Relaxed structures from a DFT study of Ga on In's site in InP (F-43m)

They can include metastable forms and reference structures, such as a clean host or a free molecule. Learned potentials proposed many of the starting structures, and made any amorphous part.

A periodic cell (GaIn26P27), relaxed in r2SCAN+rVV10:
54
Lattice="-8.8286 0 8.8286 0 8.8286 8.8286 -8.8286 8.8286 0" pbc="T T T"
In -2.921 2.924 0.002
In -2.921 0.004 2.922
In -5.887 2.947 2.944
In -0.002 2.924 2.921
In -8.832 5.908 2.923
P -4.413 4.414 4.413
P -7.356 7.358 4.413
P -10.299 10.299 4.419
In -5.905 0.004 5.906
In -8.832 2.92 5.912
In -2.941 2.954 5.887
In -5.881 5.891 5.882
In -8.83 8.828 5.887
P -7.356 4.415 7.354
P -10.303 7.353 7.356
P -4.41 7.358 7.357
P -13.237 10.3 7.357
P -7.356 10.297 7.356
P -10.295 13.246 7.362
In -5.911 2.92 8.824
In -8.826 5.891 8.826
In -11.77 8.831 8.83
In -5.887 8.829 8.827
In -8.827 11.773 8.829
In -11.749 14.741 8.835
Ga -8.824 17.644 8.832
P -16.277 10.217 10.211
P -10.22 16.268 10.224
P -10.299 4.418 10.301
P -13.247 7.36 10.301
P -7.354 7.353 10.303
P -10.3 10.3 10.302
P -4.416 10.298 10.301
P -13.245 13.238 10.288
P -7.357 13.243 10.3
In -14.739 8.842 11.748
In -11.774 5.894 11.772
In -8.828 8.829 11.769
In -11.776 11.777 11.772
In -14.71 14.711 11.774
P -10.3 7.359 13.246
P -13.242 10.292 13.245
P -7.359 10.298 13.243
P -16.195 13.242 13.243
P -10.29 13.238 13.244
P -13.243 16.194 13.242
In -8.823 5.913 14.737
In -11.744 8.843 14.741
In -14.715 11.777 14.712
In -11.775 14.714 14.708
P -13.24 13.239 16.193
P -10.207 10.213 16.284
P -16.26 16.268 16.265
In -14.734 14.737 17.651

A periodic cell (GaIn26P27, charge +2), relaxed in r2SCAN+rVV10:
54
Lattice="-8.8286 0 8.8286 0 8.8286 8.8286 -8.8286 8.8286 0" pbc="T T T"
In -2.879 2.977 0.119
In -0.12 2.981 2.872
In -5.847 2.934 2.986
In -5.727 8.615 3.102
P -4.41 4.473 4.419
P -7.436 7.372 4.398
P -10.323 10.299 4.378
In -3.082 8.616 5.746
In -2.975 2.935 5.85
In -11.768 5.878 5.891
In -5.851 5.983 5.863
In -8.867 8.887 5.891
In -5.912 11.774 5.914
In -8.826 14.605 5.882
In -8.717 2.978 5.952
P -7.332 4.585 7.326
P -10.324 7.392 7.332
P -13.278 10.298 7.329
P -10.308 13.169 7.349
P -7.352 10.283 7.36
P -4.385 7.37 7.452
P -9.641 1.654 8.024
In -5.954 2.98 8.701
In -8.829 6.003 8.828
In -11.767 8.887 8.788
In -8.824 11.742 8.833
In -11.772 14.605 8.835
In -5.876 14.607 8.831
Ga -8.819 17.204 8.838
In -5.888 8.883 8.874
P -8.029 1.672 9.621
P -13.263 7.374 10.216
P -10.33 4.585 10.325
P -7.331 7.387 10.327
P -10.298 10.282 10.304
P -4.377 10.296 10.333
P -13.304 13.166 10.296
P -7.338 13.171 10.319
P -10.271 16.087 10.283
In -11.744 11.774 11.745
In -11.8 5.981 11.8
In -8.786 8.882 11.77
In -8.823 14.607 11.784
In -14.718 14.701 11.766
In -11.752 17.611 11.757
P -16.187 13.168 13.182
P -13.243 16.149 13.243
P -10.211 7.367 13.268
P -13.234 10.322 13.251
P -7.33 10.296 13.283
P -10.297 13.173 13.305
In -14.731 17.61 14.732
P -13.18 13.171 16.191
P -16.205 16.086 16.212

A periodic cell (GaIn26P27, charge -2), relaxed in r2SCAN+rVV10:
54
Lattice="-8.8286 0 8.8286 0 8.8286 8.8286 -8.8286 8.8286 0" pbc="T T T"
In -5.896 2.975 2.935
P -4.42 4.446 4.409
P -7.378 7.365 4.388
P -10.325 10.316 4.394
In -8.834 2.934 5.909
In -2.949 2.963 5.88
In -5.894 5.928 5.876
In -8.856 8.843 5.859
P -10.315 7.349 7.338
P -13.258 10.311 7.335
P -7.354 4.437 7.352
P -4.407 7.373 7.361
P -7.368 10.286 7.351
P -10.309 13.256 7.35
In -11.756 2.938 8.82
In -5.907 2.929 8.831
In -8.83 5.91 8.827
In -11.79 8.839 8.802
In -5.881 8.846 8.84
In -8.842 11.777 8.814
Ga -8.827 17.642 8.833
In -11.748 14.74 8.85
P -16.3 10.24 10.185
P -10.235 16.287 10.204
P -10.309 4.439 10.3
P -13.268 7.367 10.279
P -7.346 7.355 10.312
P -10.302 10.284 10.291
P -4.411 10.317 10.312
P -13.249 13.236 10.284
P -7.371 13.254 10.284
In -8.829 2.932 11.745
In -14.766 8.864 11.719
In -8.872 14.748 11.723
In -11.756 17.631 11.748
In -11.78 5.93 11.765
In -8.814 8.847 11.783
In -11.782 11.771 11.762
In -14.698 14.693 11.788
P -13.251 10.277 13.234
P -16.206 13.237 13.235
P -10.292 13.227 13.234
P -13.248 16.188 13.235
P -10.296 7.374 13.253
P -7.341 10.314 13.253
In -11.738 8.87 14.749
In -14.727 11.771 14.699
In -17.636 14.741 14.741
In -11.793 14.699 14.687
In -14.734 17.624 14.735
P -13.253 13.23 16.185
P -10.2 10.234 16.291
P -16.281 16.286 16.255
In -14.758 14.748 17.614

A periodic cell (GaIn26P27, charge -1, atomic moments summing to 0.6 μB), relaxed in r2SCAN+rVV10:
54
Lattice="-8.8286 0 8.8286 0 8.8286 8.8286 -8.8286 8.8286 0" pbc="T T T"
In -5.889 2.953 2.941
P -4.412 4.418 4.416
P -7.361 7.356 4.407
P -10.307 10.304 4.407
In -5.884 5.898 5.884
In -8.836 8.836 5.877
In -11.764 11.778 5.892
P -13.248 10.304 7.349
P -7.354 4.418 7.358
P -10.304 7.352 7.351
P -4.407 7.36 7.362
P -7.358 10.294 7.359
P -10.3 13.253 7.358
In -11.746 2.922 8.828
In -8.826 5.897 8.828
In -11.779 8.835 8.819
In -5.878 8.838 8.835
In -14.735 11.748 8.838
In -8.832 11.78 8.825
Ga -8.82 17.633 8.837
In -11.746 14.737 8.85
P -16.283 10.221 10.202
P -10.225 16.272 10.218
P -10.297 4.42 10.303
P -13.248 7.357 10.297
P -7.351 7.357 10.306
P -10.298 10.293 10.298
P -4.406 10.302 10.311
P -13.248 13.237 10.29
P -7.359 13.247 10.298
In -14.747 8.848 11.738
In -8.851 14.741 11.742
In -11.772 5.898 11.773
In -8.821 8.838 11.778
In -17.647 11.749 11.751
In -11.777 11.777 11.77
In -14.704 14.707 11.782
In -11.746 17.635 11.754
P -13.242 10.282 13.244
P -16.196 13.238 13.238
P -10.289 13.233 13.247
P -13.245 16.191 13.24
P -10.295 7.36 13.25
P -7.347 10.302 13.253
In -11.74 8.848 14.746
In -8.835 11.748 14.742
In -14.716 11.777 14.708
In -17.635 14.738 14.741
In -11.784 14.711 14.701
In -14.731 17.634 14.739
P -13.239 13.232 16.196
P -10.2 10.214 16.291
P -16.266 16.271 16.263
In -14.741 14.741 17.637

A periodic cell (GaIn63P64), relaxed in r2SCAN+rVV10:
128
Lattice="-11.7714 0 11.7714 0 11.7714 11.7714 -11.7714 11.7714 0" pbc="T T T"
In -2.91 2.911 0.006
In -8.858 8.859 0.002
In -2.912 0.005 2.913
In -5.885 2.944 2.944
In -0.004 2.913 2.911
In -8.829 5.889 2.943
In -2.943 5.889 2.943
In -5.889 8.833 2.943
In -11.769 8.858 2.915
In -8.859 11.772 2.912
P -4.413 4.414 4.415
P -7.356 7.356 4.415
P -10.302 10.302 4.415
P -13.241 13.242 4.416
In -8.83 2.944 5.888
In -2.942 2.945 5.886
In -5.885 5.888 5.886
In -14.712 8.831 5.883
In -8.829 8.832 5.883
In -2.942 8.833 5.889
In -11.772 11.772 5.887
In -8.831 14.713 5.883
P -7.356 4.414 7.357
P -10.3 7.356 7.356
P -4.413 7.357 7.358
P -13.242 10.299 7.359
P -7.356 10.3 7.357
P -16.186 13.242 7.356
P -10.3 13.241 7.358
P -13.241 16.187 7.358
In -5.886 2.945 8.829
In -14.712 5.882 8.831
In -8.828 5.886 8.828
In -2.94 5.892 8.831
In -17.659 8.831 8.83
In -11.771 8.829 8.828
In -5.882 8.832 8.829
In -14.715 11.773 8.828
In -8.828 11.773 8.828
In -11.772 14.715 8.828
In -5.883 14.713 8.831
In -8.83 17.661 8.83
In -8.858 0.004 8.859
In -11.768 2.911 8.861
In -0.002 8.86 8.858
In -2.912 11.771 8.861
P -10.3 4.414 10.301
P -13.242 7.356 10.301
P -7.355 7.356 10.3
P -16.184 10.299 10.3
P -10.299 10.299 10.3
P -4.413 10.301 10.303
P -19.127 13.241 10.301
P -13.242 13.241 10.301
P -7.357 13.241 10.301
P -16.184 16.188 10.301
P -10.3 16.183 10.301
P -13.239 19.129 10.304
In -8.86 2.912 11.767
In -11.771 5.887 11.771
In -14.714 8.829 11.772
In -8.828 8.829 11.771
In -2.913 8.859 11.77
In -17.656 11.772 11.771
In -11.771 11.772 11.771
In -5.886 11.772 11.772
In -14.715 14.715 11.771
In -8.828 14.715 11.772
In -17.659 17.658 11.777
In -11.771 17.656 11.772
Ga -11.771 23.537 11.774
P -13.243 4.416 13.244
P -16.188 7.357 13.243
P -10.3 7.357 13.242
P -19.129 10.302 13.241
P -13.243 10.299 13.243
P -7.358 10.299 13.243
P -22.158 13.156 13.156
P -16.185 13.241 13.242
P -10.3 13.242 13.243
P -4.415 13.241 13.244
P -19.146 16.166 13.236
P -13.242 16.183 13.243
P -7.356 16.186 13.243
P -16.169 19.144 13.237
P -10.301 19.127 13.242
P -13.159 22.152 13.161
In -8.832 5.882 14.711
In -11.772 8.829 14.714
In -5.883 8.831 14.713
In -14.714 11.772 14.714
In -8.828 11.773 14.715
In -17.66 14.713 14.712
In -11.771 14.715 14.715
In -14.713 17.66 14.713
P -13.243 7.358 16.189
P -16.186 10.301 16.187
P -10.3 10.299 16.185
P -19.145 13.235 16.169
P -13.242 13.241 16.186
P -7.356 13.241 16.188
P -22.078 16.166 16.168
P -16.185 16.183 16.185
P -10.301 16.186 16.187
P -19.129 19.126 16.184
P -13.235 19.143 16.17
P -16.167 22.076 16.168
In -8.83 8.831 17.659
In -17.656 11.778 17.658
In -11.771 11.772 17.656
In -14.713 14.713 17.66
In -23.537 17.659 17.656
In -17.657 17.657 17.657
In -11.777 17.656 17.66
In -17.656 23.537 17.657
P -13.24 10.302 19.13
P -16.167 13.235 19.148
P -10.301 13.24 19.129
P -19.129 16.184 19.13
P -13.236 16.164 19.148
P -22.077 19.145 19.146
P -16.184 19.127 19.129
P -19.146 22.076 19.146
P -16.165 16.164 22.08
P -19.144 19.144 22.079
P -13.155 13.154 22.16
P -22.155 22.154 22.156
In -17.655 17.657 23.537

A periodic cell (GaIn26P27), relaxed in HSE06:
54
Lattice="-8.8286 0 8.8286 0 8.8286 8.8286 -8.8286 8.8286 0" pbc="T T T"
In -2.924 0.007 2.924
In -5.885 2.948 2.944
In -8.829 5.906 2.925
P -4.412 4.415 4.415
P -7.358 7.358 4.415
P -10.297 10.3 4.417
In -5.903 0.006 5.904
In -8.828 2.925 5.908
In -2.942 2.949 5.886
In -5.884 5.892 5.884
In -8.829 8.832 5.888
P -7.356 4.416 7.357
P -10.3 7.354 7.357
P -4.414 7.358 7.359
P -13.241 10.299 7.359
P -7.356 10.299 7.358
P -10.296 13.242 7.359
In -11.749 2.925 8.831
In -5.908 2.926 8.826
In -14.731 5.909 8.827
In -8.828 5.89 8.828
In -2.924 5.908 8.829
In -11.769 8.831 8.828
In -5.887 8.831 8.828
In -8.829 11.772 8.829
Ga -8.827 17.649 8.832
P -16.265 10.222 10.219
P -10.227 16.259 10.229
P -10.3 4.417 10.301
P -13.241 7.359 10.3
P -7.356 7.355 10.301
P -10.3 10.298 10.301
P -4.416 10.299 10.3
P -13.242 13.24 10.295
P -7.357 13.241 10.299
In -8.831 2.927 11.749
In -11.772 5.893 11.773
In -14.735 8.836 11.751
In -8.828 8.831 11.769
In -11.773 11.776 11.772
In -14.713 14.715 11.772
P -10.298 7.359 13.244
P -13.242 10.293 13.244
P -7.357 10.299 13.243
P -16.191 13.24 13.243
P -10.293 13.24 13.245
P -13.241 16.189 13.242
In -8.827 5.91 14.732
In -11.75 8.836 14.736
In -14.713 11.776 14.713
In -11.774 14.714 14.713
P -13.242 13.239 16.194
P -10.216 10.22 16.27
P -16.257 16.261 16.26

A periodic cell (GaIn26P27, charge +2), relaxed in HSE06:
54
Lattice="-8.8286 0 8.8286 0 8.8286 8.8286 -8.8286 8.8286 0" pbc="T T T"
In -2.88 2.983 0.122
In -0.122 2.986 2.877
In -5.849 2.929 2.982
In -5.703 8.582 3.126
P -4.411 4.463 4.418
P -7.437 7.361 4.403
P -10.32 10.298 4.379
In -3.113 8.581 5.715
In -2.974 2.93 5.853
In -8.712 2.983 5.95
In -5.854 5.967 5.864
In -8.865 8.886 5.891
In -5.915 11.776 5.918
In -8.821 14.609 5.888
P -7.335 4.582 7.331
P -10.325 7.391 7.331
P -13.278 10.297 7.333
P -10.311 13.172 7.346
P -7.356 10.285 7.364
P -4.391 7.36 7.45
P -9.635 1.679 8.028
In -5.949 2.986 8.7
In -8.829 6.004 8.828
In -11.766 8.886 8.79
In -8.825 11.749 8.833
In -11.767 14.608 8.839
In -5.883 14.611 8.827
Ga -8.82 17.226 8.837
In -5.887 8.882 8.871
P -8.029 1.696 9.622
P -13.257 7.363 10.217
P -10.325 4.582 10.323
P -7.33 7.386 10.328
P -10.294 10.285 10.301
P -4.375 10.296 10.328
P -13.301 13.169 10.295
P -7.337 13.174 10.321
P -10.274 16.1 10.283
In -11.739 11.776 11.742
In -11.797 5.966 11.799
In -8.788 8.881 11.77
In -8.828 14.612 11.776
In -14.717 14.7 11.768
In -11.755 17.615 11.76
P -13.237 10.327 13.249
P -16.189 13.17 13.185
P -13.242 16.148 13.243
P -10.211 7.357 13.263
P -7.334 10.297 13.283
P -10.294 13.175 13.303
In -11.768 14.703 14.718
In -14.728 17.614 14.728
P -13.182 13.174 16.193
P -16.204 16.1 16.21

A periodic cell (GaIn26P27, charge -2), relaxed in HSE06:
54
Lattice="-8.8286 0 8.8286 0 8.8286 8.8286 -8.8286 8.8286 0" pbc="T T T"
In -5.895 2.968 2.935
P -4.42 4.442 4.41
P -7.378 7.366 4.391
P -10.325 10.315 4.393
In -8.831 2.937 5.904
In -2.945 2.96 5.883
In -5.895 5.924 5.877
In -8.858 8.845 5.86
P -10.316 7.349 7.339
P -13.261 10.314 7.333
P -7.368 10.291 7.348
P -10.31 13.26 7.349
P -7.354 4.436 7.354
P -4.41 7.369 7.363
In -11.758 2.939 8.825
In -8.831 5.91 8.826
In -11.793 8.845 8.8
In -5.882 8.848 8.838
In -14.731 11.758 8.835
In -8.844 11.783 8.812
Ga -8.825 17.644 8.834
In -11.745 14.741 8.857
P -16.292 10.247 10.192
P -10.238 16.284 10.211
P -10.304 4.437 10.301
P -13.263 7.365 10.279
P -7.348 7.358 10.309
P -10.305 10.29 10.291
P -4.41 10.312 10.312
P -13.253 13.24 10.285
P -7.369 13.251 10.286
In -14.764 8.862 11.72
In -8.872 14.747 11.725
In -8.823 2.931 11.751
In -11.78 5.924 11.765
In -8.818 8.847 11.779
In -11.787 11.777 11.76
In -14.699 14.697 11.787
In -11.756 17.621 11.754
P -13.249 10.28 13.236
P -16.204 13.241 13.233
P -10.298 13.228 13.236
P -13.253 16.185 13.231
P -10.295 7.369 13.25
P -7.343 10.311 13.252
In -11.742 8.859 14.746
In -14.726 11.778 14.695
In -17.63 14.741 14.743
In -11.799 14.705 14.682
In -14.729 17.619 14.732
P -13.249 13.231 16.184
P -10.209 10.243 16.28
P -16.274 16.284 16.251
In -14.758 14.747 17.613

A periodic cell (GaIn26P27, charge -1, net moment 1 μB), relaxed in HSE06:
54
Lattice="-8.8286 0 8.8286 0 8.8286 8.8286 -8.8286 8.8286 0" pbc="T T T"
In -2.919 2.923 0.004
In -5.888 2.951 2.944
P -4.412 4.422 4.416
P -7.363 7.358 4.408
P -10.309 10.303 4.406
In -8.827 2.924 5.91
In -5.886 5.9 5.885
In -8.839 8.838 5.877
In -11.766 11.777 5.89
P -13.249 10.302 7.347
P -7.353 4.42 7.36
P -10.306 7.351 7.351
P -4.409 7.358 7.364
P -7.356 10.296 7.355
P -10.301 13.25 7.357
In -8.828 5.897 8.829
In -11.779 8.838 8.817
In -5.88 8.838 8.837
In -14.73 11.75 8.836
In -8.832 11.779 8.824
Ga -8.818 17.632 8.84
In -11.745 14.737 8.852
P -16.274 10.23 10.209
P -10.231 16.268 10.224
P -10.297 4.42 10.304
P -13.247 7.358 10.293
P -7.35 7.354 10.307
P -10.301 10.296 10.301
P -4.406 10.3 10.313
P -13.249 13.239 10.291
P -7.358 13.245 10.299
In -14.746 8.845 11.738
In -8.851 14.741 11.742
In -11.771 5.901 11.772
In -8.82 8.837 11.777
In -17.649 11.75 11.754
In -11.78 11.78 11.77
In -14.702 14.708 11.784
In -11.749 17.626 11.759
P -13.241 10.284 13.245
P -16.195 13.239 13.238
P -10.292 13.232 13.247
P -13.247 16.186 13.239
P -10.292 7.359 13.25
P -7.347 10.299 13.253
In -11.741 8.841 14.746
In -14.715 11.78 14.706
In -17.634 14.737 14.742
In -11.787 14.713 14.698
In -14.727 17.626 14.737
P -13.237 13.233 16.194
P -10.206 10.223 16.281
P -16.261 16.269 16.256
In -14.743 14.741 17.635

A periodic cell (GaIn26P27), relaxed in DD-RSH-CAM:
54
Lattice="-8.8286 0 8.8286 0 8.8286 8.8286 -8.8286 8.8286 0" pbc="T T T"
In -2.924 0.007 2.924
In -5.886 2.948 2.944
In -8.83 5.906 2.926
P -4.412 4.415 4.415
P -7.357 7.358 4.415
P -10.297 10.3 4.417
In -5.903 0.006 5.903
In -8.828 2.925 5.908
In -2.942 2.949 5.886
In -5.884 5.891 5.884
In -8.829 8.831 5.888
P -7.356 4.416 7.356
P -10.3 7.354 7.356
P -4.413 7.358 7.358
P -13.24 10.3 7.359
P -7.356 10.299 7.357
P -10.296 13.242 7.359
In -11.749 2.925 8.831
In -5.908 2.926 8.826
In -14.731 5.908 8.827
In -8.828 5.89 8.828
In -2.925 5.908 8.83
In -11.769 8.831 8.828
In -5.887 8.831 8.828
In -8.829 11.772 8.829
Ga -8.827 17.647 8.832
P -16.265 10.223 10.219
P -10.229 16.259 10.23
P -10.3 4.417 10.301
P -13.242 7.36 10.3
P -7.356 7.354 10.301
P -10.3 10.298 10.302
P -4.416 10.3 10.3
P -13.243 13.24 10.294
P -7.357 13.242 10.299
In -8.83 2.927 11.749
In -11.772 5.893 11.773
In -14.735 8.837 11.751
In -8.828 8.831 11.769
In -11.774 11.776 11.772
In -14.713 14.714 11.773
P -10.299 7.36 13.245
P -13.242 10.293 13.244
P -7.358 10.299 13.243
P -16.191 13.24 13.243
P -10.293 13.24 13.245
P -13.241 16.189 13.242
In -8.826 5.909 14.732
In -11.75 8.837 14.737
In -14.713 11.776 14.713
In -11.774 14.714 14.712
P -13.241 13.239 16.194
P -10.216 10.22 16.27
P -16.256 16.261 16.259

A periodic cell (GaIn26P27, charge +2), relaxed in DD-RSH-CAM:
54
Lattice="-8.8286 0 8.8286 0 8.8286 8.8286 -8.8286 8.8286 0" pbc="T T T"
In -2.878 2.979 0.119
In -0.119 2.982 2.875
In -5.848 2.928 2.983
In -5.724 8.607 3.105
P -4.411 4.465 4.418
P -7.438 7.366 4.397
P -10.319 10.298 4.378
In -3.092 8.606 5.736
In -2.975 2.929 5.852
In -5.853 5.974 5.864
In -8.864 8.885 5.891
In -5.914 11.774 5.918
In -8.82 14.605 5.886
In -8.716 2.979 5.953
P -7.334 4.583 7.329
P -10.325 7.391 7.331
P -13.278 10.297 7.334
P -10.312 13.171 7.345
P -7.356 10.285 7.364
P -4.384 7.365 7.452
P -9.635 1.669 8.028
In -5.952 2.982 8.703
In -8.829 6.003 8.828
In -11.766 8.886 8.791
In -8.825 11.749 8.833
In -11.768 14.605 8.84
In -5.881 14.607 8.826
Ga -8.82 17.213 8.837
In -5.887 8.882 8.871
P -8.029 1.687 9.622
P -13.264 7.368 10.215
P -10.327 4.583 10.325
P -7.33 7.386 10.328
P -10.294 10.285 10.301
P -4.375 10.296 10.327
P -13.304 13.167 10.297
P -7.336 13.172 10.322
P -10.279 16.095 10.288
In -11.74 11.774 11.742
In -11.798 5.974 11.799
In -8.789 8.881 11.77
In -8.829 14.609 11.778
In -14.717 14.7 11.768
In -11.755 17.615 11.761
P -13.237 10.326 13.249
P -16.187 13.168 13.182
P -13.242 16.15 13.243
P -10.21 7.362 13.27
P -7.335 10.297 13.283
P -10.296 13.173 13.305
In -11.768 14.704 14.718
In -14.728 17.615 14.728
P -13.18 13.171 16.191
P -16.199 16.095 16.205

A periodic cell (GaIn26P27, charge -2), relaxed in DD-RSH-CAM:
54
Lattice="-8.8286 0 8.8286 0 8.8286 8.8286 -8.8286 8.8286 0" pbc="T T T"
In -5.895 2.97 2.936
P -4.42 4.442 4.41
P -7.377 7.367 4.391
P -10.324 10.314 4.393
In -8.832 2.938 5.903
In -2.946 2.962 5.881
In -5.895 5.924 5.876
In -8.857 8.844 5.861
P -10.316 7.35 7.34
P -13.261 10.313 7.334
P -7.368 10.29 7.349
P -7.355 4.436 7.354
P -4.411 7.37 7.362
P -10.309 13.259 7.35
In -11.758 2.94 8.825
In -5.904 2.931 8.833
In -8.831 5.909 8.826
In -11.792 8.844 8.8
In -5.882 8.848 8.838
In -8.843 11.78 8.813
Ga -8.826 17.645 8.833
In -11.748 14.742 8.853
P -16.29 10.246 10.194
P -10.236 16.282 10.211
P -10.305 4.438 10.3
P -13.262 7.366 10.279
P -7.348 7.358 10.309
P -10.304 10.289 10.29
P -4.41 10.313 10.312
P -13.25 13.24 10.286
P -7.37 13.251 10.286
In -8.825 2.933 11.75
In -14.762 8.861 11.722
In -8.869 14.745 11.728
In -11.78 5.924 11.765
In -8.817 8.848 11.779
In -11.786 11.773 11.761
In -14.701 14.697 11.786
In -11.757 17.624 11.753
P -10.296 7.371 13.249
P -13.249 10.28 13.236
P -16.203 13.24 13.235
P -10.298 13.228 13.235
P -13.252 16.185 13.232
P -7.343 10.312 13.252
In -11.743 8.86 14.744
In -14.726 11.774 14.697
In -17.634 14.742 14.74
In -11.796 14.704 14.685
In -14.731 17.621 14.731
P -13.25 13.231 16.183
P -10.211 10.243 16.279
P -16.274 16.281 16.252
In -14.755 14.746 17.616

A periodic cell (GaIn26P27, charge -1, net moment 1 μB), relaxed in DD-RSH-CAM:
54
Lattice="-8.8286 0 8.8286 0 8.8286 8.8286 -8.8286 8.8286 0" pbc="T T T"
In -5.887 2.952 2.944
P -4.412 4.423 4.416
P -7.363 7.358 4.408
P -10.308 10.303 4.407
In -8.828 2.925 5.91
In -5.886 5.9 5.884
In -8.839 8.837 5.877
In -11.766 11.778 5.889
P -13.249 10.302 7.348
P -7.353 4.421 7.36
P -10.306 7.351 7.351
P -4.409 7.359 7.364
P -7.356 10.295 7.355
P -10.3 13.25 7.357
In -11.748 2.925 8.832
In -8.827 5.897 8.829
In -11.778 8.837 8.818
In -5.88 8.838 8.836
In -14.73 11.751 8.835
In -8.832 11.777 8.824
In -11.746 14.737 8.85
Ga -8.819 17.633 8.839
P -16.274 10.229 10.209
P -10.23 16.267 10.224
P -10.297 4.421 10.304
P -13.247 7.358 10.294
P -7.35 7.354 10.307
P -10.301 10.296 10.301
P -4.407 10.301 10.312
P -13.248 13.239 10.291
P -7.358 13.244 10.299
In -14.745 8.845 11.739
In -8.849 14.739 11.744
In -11.771 5.901 11.772
In -8.821 8.837 11.777
In -17.649 11.751 11.754
In -11.78 11.778 11.77
In -14.703 14.707 11.784
In -11.749 17.629 11.758
P -10.293 7.36 13.25
P -13.241 10.283 13.245
P -16.194 13.239 13.239
P -10.292 13.231 13.246
P -13.246 16.186 13.24
P -7.347 10.3 13.252
In -11.742 8.842 14.745
In -14.715 11.778 14.707
In -17.636 14.737 14.741
In -11.785 14.712 14.699
In -14.728 17.629 14.736
P -13.238 13.233 16.194
P -10.207 10.224 16.28
P -16.26 16.267 16.257
In -14.741 14.74 17.637
